Hf5InN6 (C2/m)

This crystal was derived from HfN (Fm-3m) by replacing 16.7% of the Hf by Zr in an ordered pattern, then replacing Zr by In.

We optimised the atoms and lattice with plane-wave r2SCAN in VASP, keeping the symmetry. For comparison we relaxed it with the machine-learned potential MACE-MPA-0.

Computing times, on virtual CPUs of a shared server
Method | k-points | One run
r2SCAN (VASP) | 7×7×6 | not given
r2SCAN (GPAW) | 7×7×6 | 19 min on 8 CPUs
LAK (VASP) | 7×7×6 | not given
MACE-MPA-0 | n/a | under 1 s on 1 CPU
One run is the wall time to compute the 12-atom cell from scratch, at fixed geometry with those k-points, plus any analysis of its bands, orbitals and charges, which differs between methods.

The density of states is a broadened average over interpolated bands, and can be 20% or more from the value at the Fermi level itself.

The crystal is monoclinic, C2/m (No. 12), with a = 5.558 Å, b = 9.656 Å, c = 5.554 Å, β = 109.7°. Its sites are N 8j (0.251, 0.166, 0.255), 4i (0.751, 0, 0.247); In 2a (0, 0, 0); Hf 4h (0, 0.164, 1/2), 4g (0, 0.333, 0), 2d (0, 1/2, 1/2).

Property | r2SCAN | MACE-MPA-0
Formation energy (eV/atom) | −1.540 | −1.395
Volume per atom (Å³) | 11.70 | 11.86
Bulk modulus (GPa) | n/a | 250
Density of states within 0.4 eV of E_F (states/eV per atom) | 0.24 | n/a

It has no band gap in r2SCAN, and the states at the Fermi level are mainly Hf d.

At 0 K, MACE-MPA-0 finds no imaginary vibration at the zone centre.